Relaxed structures: MoN

A uniaxial stress strained MoN along [0001]. Positive strain is tensile. The atoms and the rest of the lattice relaxed, so that the only stress is the imposed one.

MoN (P63mc), -1.5% uniaxial strain along [0001], relaxed in PBEsol:
{"group": "P6_3mc", "cell": {"a": 5.706, "c": 5.543}, "sites": [["Mo", "2a", 0, 0, 0.4872], ["Mo", "6c", 0.0224, 0.5112, 0.992], ["N", "2b", "1/3", "2/3", 0.721], ["N", "6c", 0.1665, 0.3329, 0.2476]]}

MoN (P63mc), -3% uniaxial strain along [0001], relaxed in PBEsol:
{"group": "P6_3mc", "cell": {"a": 5.74, "c": 5.459}, "sites": [["Mo", "2a", 0, 0, 0.4883], ["Mo", "6c", 0.0245, 0.5122, 0.9916], ["N", "2b", "1/3", "2/3", 0.719], ["N", "6c", 0.1663, 0.3325, 0.2483]]}

MoN (P63mc), -4.5% uniaxial strain along [0001], relaxed in PBEsol:
{"group": "P6_3mc", "cell": {"a": 5.776, "c": 5.374}, "sites": [["Mo", "2a", 0, 0, 0.4895], ["Mo", "6c", 0.0269, 0.5134, 0.9912], ["N", "2b", "1/3", "2/3", 0.7164], ["N", "6c", 0.166, 0.332, 0.2492]]}

MoN (P63mc), -4.5% uniaxial strain along [0001], other dimensions held, relaxed in PBEsol:
{"group": "P6_3mc", "cell": {"a": 5.678, "c": 5.374}, "sites": [["Mo", "2a", 0, 0, 0.4899], ["Mo", "6c", 0.023, 0.5115, 0.991], ["N", "2b", "1/3", "2/3", 0.7183], ["N", "6c", 0.1663, 0.3326, 0.2486]]}
